Relaxed structures: Bi5AsSe3Te3

Biaxial strain was applied to Bi5AsSe3Te3 in the (0001) plane. Positive strain is tensile. Indices refer to the conventional cell of the ordered crystal (P3m1). The atoms and the rest of the lattice relaxed, so that the only stress is the imposed one.

Bi5AsSe3Te3 (P3m1), +1% biaxial strain in the (0001) plane, relaxed in PBE+D3(BJ) (GPAW):
{"group": "P3m1", "cell": {"a": 4.285, "c": 22.606}, "sites": [["As", "1b", "1/3", "2/3", 0.295], ["Bi", "1a", 0, 0, 0.1295], ["Bi", "1a", 0, 0, 0.8769], ["Bi", "1b", "1/3", "2/3", 0.5223], ["Bi", "1c", "2/3", "1/3", 0.4442], ["Bi", "1c", "2/3", "1/3", 0.7143], ["Se", "1a", 0, 0, 0.3502], ["Se", "1b", "1/3", "2/3", 0.0628], ["Se", "1b", "1/3", "2/3", 0.7943], ["Te", "1a", 0, 0, 0.6347], ["Te", "1c", "2/3", "1/3", 0.2208], ["Te", "1c", "2/3", "1/3", 0.955]]}

Bi5AsSe3Te3 (P3m1), +2% biaxial strain in the (0001) plane, relaxed in PBE+D3(BJ) (GPAW):
{"group": "P3m1", "cell": {"a": 4.328, "c": 22.355}, "sites": [["As", "1b", "1/3", "2/3", 0.2951], ["Bi", "1a", 0, 0, 0.1294], ["Bi", "1a", 0, 0, 0.8769], ["Bi", "1b", "1/3", "2/3", 0.5223], ["Bi", "1c", "2/3", "1/3", 0.4443], ["Bi", "1c", "2/3", "1/3", 0.7142], ["Se", "1a", 0, 0, 0.3501], ["Se", "1b", "1/3", "2/3", 0.063], ["Se", "1b", "1/3", "2/3", 0.7942], ["Te", "1a", 0, 0, 0.6346], ["Te", "1c", "2/3", "1/3", 0.2208], ["Te", "1c", "2/3", "1/3", 0.955]]}

Bi5AsSe3Te3 (P3m1), +3% biaxial strain in the (0001) plane, relaxed in PBE+D3(BJ) (GPAW):
{"group": "P3m1", "cell": {"a": 4.37, "c": 22.103}, "sites": [["As", "1b", "1/3", "2/3", 0.295], ["Bi", "1a", 0, 0, 0.1291], ["Bi", "1a", 0, 0, 0.8773], ["Bi", "1b", "1/3", "2/3", 0.5221], ["Bi", "1c", "2/3", "1/3", 0.4442], ["Bi", "1c", "2/3", "1/3", 0.7144], ["Se", "1a", 0, 0, 0.3497], ["Se", "1b", "1/3", "2/3", 0.0631], ["Se", "1b", "1/3", "2/3", 0.7945], ["Te", "1a", 0, 0, 0.6348], ["Te", "1c", "2/3", "1/3", 0.2206], ["Te", "1c", "2/3", "1/3", 0.9553]]}

Bi5AsSe3Te3 (P3m1), +3% biaxial strain in the (0001) plane, other dimensions held, relaxed in PBE+D3(BJ) (GPAW):
{"group": "P3m1", "cell": {"a": 4.37, "c": 22.856}, "sites": [["As", "1b", "1/3", "2/3", 0.295], ["Bi", "1a", 0, 0, 0.1312], ["Bi", "1a", 0, 0, 0.875], ["Bi", "1b", "1/3", "2/3", 0.5204], ["Bi", "1c", "2/3", "1/3", 0.4448], ["Bi", "1c", "2/3", "1/3", 0.7145], ["Se", "1a", 0, 0, 0.3489], ["Se", "1b", "1/3", "2/3", 0.0669], ["Se", "1b", "1/3", "2/3", 0.7935], ["Te", "1a", 0, 0, 0.637], ["Te", "1c", "2/3", "1/3", 0.2217], ["Te", "1c", "2/3", "1/3", 0.9512]]}
